Relaxed structures: Pt2SSe3

In Pt2SSe3, every Pt atom was replaced by Ti, Zr, Sn or W. Each began in the structure of Pt2SSe3, and the atoms and the lattice relaxed within its symmetry.

Pt2SSe3 (P-3m1), relaxed in r2SCAN+rVV10 (our DFT code):
{"group": "P-3m1", "cell": {"a": 7.353, "c": 5.305}, "sites": [["Pt", "1a", 0, 0, 0], ["Pt", "3e", 0, 0.5, 0], ["S", "2d", "1/3", "2/3", 0.7889], ["Se", "6i", 0.166, 0.332, 0.2527]]}

Pt2SSe3 (P-3m1), relaxed in rVV10 (our DFT code):
{"group": "P-3m1", "cell": {"a": 7.534, "c": 5.184}, "sites": [["Pt", "1a", 0, 0, 0], ["Pt", "3e", 0, 0.5, 0], ["S", "2d", "1/3", "2/3", 0.7833], ["Se", "6i", 0.1657, 0.3315, 0.2631]]}

Pt2SSe3 (P-3m1), relaxed in LDA (VASP) (doubtful: it relaxed to a cell whose proportions differ from the given one's by over 8%):
{"group": "P-3m1", "cell": {"a": 7.398, "c": 4.758}, "sites": [["Pt", "1a", 0, 0, 0], ["Pt", "3e", 0, 0.5, 0], ["S", "2d", "1/3", "2/3", 0.7748], ["Se", "6i", 0.1656, 0.3313, 0.2744]]}

Pt2SSe3 (P-3m1), relaxed in BEEF-vdW (VASP) (doubtful: it relaxed to a cell whose proportions differ from the given one's by over 8%):
{"group": "P-3m1", "cell": {"a": 7.433, "c": 5.922}, "sites": [["Pt", "1a", 0, 0, 0], ["Pt", "3e", 0, 0.5, 0], ["S", "2d", "1/3", "2/3", 0.8096], ["Se", "6i", 0.1657, 0.3315, 0.2313]]}

Ti2SSe3 (P-3m1), relaxed in r2SCAN+rVV10 (our DFT code):
{"group": "P-3m1", "cell": {"a": 7.001, "c": 6.045}, "sites": [["S", "2d", "1/3", "2/3", 0.7768], ["Se", "6i", 0.1665, 0.333, 0.256], ["Ti", "1a", 0, 0, 0], ["Ti", "3e", 0, 0.5, 0]]}

Ti2SSe3 (P-3m1), relaxed in rVV10 (our DFT code):
{"group": "P-3m1", "cell": {"a": 7.076, "c": 6.019}, "sites": [["S", "2d", "1/3", "2/3", 0.7741], ["Se", "6i", 0.1665, 0.333, 0.2617], ["Ti", "1a", 0, 0, 0], ["Ti", "3e", 0, 0.5, 0]]}

Ti2SSe3 (P-3m1), relaxed in LDA (VASP):
{"group": "P-3m1", "cell": {"a": 6.817, "c": 5.745}, "sites": [["S", "2d", "1/3", "2/3", 0.7616], ["Se", "6i", 0.1666, 0.3332, 0.2717], ["Ti", "1a", 0, 0, 0], ["Ti", "3e", 0, 0.5, 0]]}

Zr2SSe3 (P-3m1), relaxed in r2SCAN+rVV10 (our DFT code):
{"group": "P-3m1", "cell": {"a": 7.515, "c": 6.132}, "sites": [["S", "2d", "1/3", "2/3", 0.7735], ["Se", "6i", 0.1664, 0.3329, 0.2589], ["Zr", "1a", 0, 0, 0], ["Zr", "3e", 0, 0.5, 0]]}

Zr2SSe3 (P-3m1), relaxed in rVV10 (our DFT code):
{"group": "P-3m1", "cell": {"a": 7.577, "c": 6.121}, "sites": [["S", "2d", "1/3", "2/3", 0.7707], ["Se", "6i", 0.1665, 0.333, 0.2643], ["Zr", "1a", 0, 0, 0], ["Zr", "3e", 0, 0.5, 0]]}

Zr2SSe3 (P-3m1), relaxed in LDA (VASP):
{"group": "P-3m1", "cell": {"a": 7.346, "c": 5.91}, "sites": [["S", "2d", "1/3", "2/3", 0.7621], ["Se", "6i", 0.1665, 0.3329, 0.2713], ["Zr", "1a", 0, 0, 0], ["Zr", "3e", 0, 0.5, 0]]}

Zr2SSe3 (P-3m1), relaxed in BEEF-vdW (VASP):
{"group": "P-3m1", "cell": {"a": 7.563, "c": 6.576}, "sites": [["S", "2d", "1/3", "2/3", 0.789], ["Se", "6i", 0.1664, 0.3327, 0.2446], ["Zr", "1a", 0, 0, 0], ["Zr", "3e", 0, 0.5, 0]]}

Sn2SSe3 (P-3m1), relaxed in r2SCAN+rVV10 (our DFT code):
{"group": "P-3m1", "cell": {"a": 7.566, "c": 6.191}, "sites": [["S", "2d", "1/3", "2/3", 0.7701], ["Se", "6i", 0.1665, 0.333, 0.2569], ["Sn", "1a", 0, 0, 0], ["Sn", "3e", 0, 0.5, 0]]}

Sn2SSe3 (P-3m1), relaxed in rVV10 (our DFT code):
{"group": "P-3m1", "cell": {"a": 7.768, "c": 6.016}, "sites": [["S", "2d", "1/3", "2/3", 0.7592], ["Se", "6i", 0.1667, 0.3334, 0.27], ["Sn", "1a", 0, 0, 0], ["Sn", "3e", 0, 0.5, 0]]}

Sn2SSe3 (P-3m1), relaxed in LDA (VASP):
{"group": "P-3m1", "cell": {"a": 7.528, "c": 5.871}, "sites": [["S", "2d", "1/3", "2/3", 0.7566], ["Se", "6i", 0.1666, 0.3332, 0.2717], ["Sn", "1a", 0, 0, 0], ["Sn", "3e", 0, 0.5, 0]]}

W2SSe3 (P-3m1), unstable to distortion according to a learned potential, relaxed in r2SCAN+rVV10 (our DFT code):
{"group": "P-3m1", "cell": {"a": 6.571, "c": 6.49}, "sites": [["S", "2d", "1/3", "2/3", 0.7685], ["Se", "6i", 0.1669, 0.3338, 0.2613], ["W", "1a", 0, 0, 0], ["W", "3e", 0, 0.5, 0]]}

W2SSe3 (P-3m1), unstable to distortion according to a learned potential, relaxed in rVV10 (our DFT code):
{"group": "P-3m1", "cell": {"a": 6.658, "c": 6.498}, "sites": [["S", "2d", "1/3", "2/3", 0.765], ["Se", "6i", 0.167, 0.334, 0.2673], ["W", "1a", 0, 0, 0], ["W", "3e", 0, 0.5, 0]]}

W2SSe3 (P-3m1), unstable to distortion according to a learned potential, relaxed in LDA (SIESTA):
{"group": "P-3m1", "cell": {"a": 6.44, "c": 6.315}, "sites": [["S", "2d", "1/3", "2/3", 0.7584], ["Se", "6i", 0.1671, 0.3342, 0.2767], ["W", "1a", 0, 0, 0], ["W", "3e", 0, 0.5, 0]]}

Sn2SSe3 (P-3m1), held on the lattice of Pt2SSe3, relaxed in r2SCAN+rVV10 (our DFT code):
{"group": "P-3m1", "cell": {"a": 7.353, "c": 5.305}, "sites": [["S", "2d", "1/3", "2/3", 0.7334], ["Se", "6i", 0.1677, 0.3354, 0.293], ["Sn", "1a", 0, 0, 0], ["Sn", "3e", 0, 0.5, 0]]}

Sn2SSe3 (P-3m1), held on the lattice of Pt2SSe3, relaxed in rVV10 (our DFT code):
{"group": "P-3m1", "cell": {"a": 7.534, "c": 5.183}, "sites": [["S", "2d", "1/3", "2/3", 0.7234], ["Se", "6i", 0.168, 0.3361, 0.3046], ["Sn", "1a", 0, 0, 0], ["Sn", "3e", 0, 0.5, 0]]}

Sn2SSe3 (P-3m1), held on the lattice of Pt2SSe3, relaxed in LDA (VASP) (doubtful: it relaxed to a cell whose proportions differ from the given one's by over 8%):
{"group": "P-3m1", "cell": {"a": 7.398, "c": 4.758}, "sites": [["S", "2d", "1/3", "2/3", 0.7083], ["Se", "6i", 0.1685, 0.3369, 0.3205], ["Sn", "1a", 0, 0, 0], ["Sn", "3e", 0, 0.5, 0]]}
